Computed properties of HfTaGe2 (P4/mmm)

This crystal was modelled from HfTaC2 (P4/mmm; itself made from TaC by substitution) by replacing C by Ge.

The geometry is from r2SCAN (VASP, 520 eV cutoff) under symmetry constraints. Values from PBEsol (VASP), the machine-learned potential MACE-MPA-0 and LDA (GPAW) follow a separate relaxation.

Computing times, on virtual CPUs of a shared Intel Xeon server
Method | k-points | One run
r2SCAN (VASP) | 11×11×8 | not given
r2SCAN (GPAW) | 11×11×8 | 2.7 min on 2 CPUs
PBEsol (VASP) | 11×11×8 | not given
LDA (GPAW) | 11×11×8 | 81 s on 2 CPUs
rSCAN (GPAW) | 11×11×8 | 2.6 min on 2 CPUs
MACE-MPA-0 | n/a | under 1 s on 1 CPU
One run is the wall time to compute the 4-atom cell from scratch, at fixed geometry with those k-points, plus any analysis of its bands, orbitals and charges, which differs between methods.

The Fermi velocity is from interpolated bands, which at times puts it 10 to 20% too low. The density of states is a broadened average over interpolated bands, and can be 20% or more from the value at the Fermi level itself.

data_HfTaGe2
_symmetry_space_group_name_H-M 'P4/mmm'
_symmetry_Int_Tables_number 123
_cell_length_a 3.759
_cell_length_b 3.759
_cell_length_c 5.299
_cell_angle_alpha 90
_cell_angle_beta 90
_cell_angle_gamma 90
loop_
_atom_site_label
_atom_site_fract_x
_atom_site_fract_y
_atom_site_fract_z
Ge1 0 0 0.5
Ge2 0.5 0.5 0
Hf1 0.5 0.5 0.5
Ta1 0 0 0

Property | r2SCAN | PBEsol | MACE-MPA-0 | LDA
Formation energy (eV/atom) | −0.298 | −0.290 | −0.279 | −0.309
Volume per atom (Å³) | 18.72 | 18.34 | 18.70 | 17.93
Bulk modulus (GPa) | 143 | 146 | 132 | n/a
Density of states at E_F (states/eV per atom) | 0.48 | 0.50 | n/a | 0.50
Shear modulus (GPa) | 70 | 63 | 50 | n/a
Debye temperature from elasticity (K) | 313 | 296 | 266 | n/a
Highest phonon at Γ (cm⁻¹) | n/a | 261 | 203 | n/a
Mean Fermi velocity (10⁵ m/s) | 5.3 | 5.0 | n/a | 5.0

It has no band gap in r2SCAN, and the states at the Fermi level are mainly Ta d and Hf d.

At 0 K, PBEsol finds no imaginary vibration at the zone centre, though MACE-MPA-0 finds a vibration that is very soft or unstable.